Zr6Fe16GeSi6 (Fm-3m)

The starting structure is that of Zr6Co16Si7 (Fm-3m), with Co replaced by Fe, and the Si on one of its sites replaced by Ge.

VASP relaxed the atoms and the lattice in PBE, with PBE PAW potentials (Si, Fe_pv, Ge_d, Zr_sv), a 520 eV cutoff, Gaussian smearing of 0.1 eV and 4×4×4 k-points along the computed cell's own vectors. The spins are collinear and spin–orbit coupling is left out, so no moment has an orbital part. An atom's moment is the part within a sphere round it, so the atoms' moments needn't add up to the cell's. In a test, such moments on V to Ni lay typically 0.2 to 0.4 μB from measured ordered moments. In a test, a search of spin orders like the one below ended with antiparallel spins for three in four known antiferromagnets, and with parallel ones for seven in eight ferromagnets.

Computing times, on virtual CPUs of a shared server
Method | k-points | Work | Runs | Total CPU time
PBE (VASP) | 4×4×4 | 1 cell of 29 atoms, relaxed | 4 | 7.7 h
A total includes any relaxation, mostly from another method's geometry, and further runs for band edges, spin states, other properties or references, whose cells and meshes can differ.

The PBE formation energy is against the pure elements, each relaxed by the same method, and has no fitted corrections. In a test on known compounds, such values lay typically 0.05 eV per atom from measured enthalpies, and over 0.18 in one case of ten. It doesn't show whether the crystal is stable against other compounds.

The crystal is cubic, Fm-3m (No. 225), with a = 11.477 Å. These and the sites are of the conventional cell, and the computed one has 29 atoms.

Element | Site | Position | Spin moment in PBE (μB)
Si | 24d | 0, 1/4, 1/4 | −0.01
Fe | 32f | 0.1231, 0.1231, 0.3769 | 0.87
Fe | 32f | 0.1764, 0.1764, 0.1764 | 0.00
Ge | 4b | 0, 0, 1/2 | −0.04
Zr | 24e | 0, 0, 0.2061 | −0.11

Net spin moment of the 29-atom cell: PBE gives 5.78 μB
Formation energy: PBE gives −0.534 eV/atom
Volume: PBE gives 13.03 Å³ per atom

In PBE the state given has parallel spins, and no gap or one of under 0.1 eV. Its spins started with sizes of 3 μB on Fe. The crystal was first relaxed from a start with parallel spins, and two other patterns of signs were then tried at that geometry. The first state is the one given. The nearest other had no atom with a moment of 0.1 μB or more, with a net moment of 0.00 μB for this cell, and lay 8 meV per atom of Fe above it. So small a difference leaves the true order open. The relaxation kept the symmetry of the atoms and their starting spins. Any distortions of under 0.02 Å were then averaged out.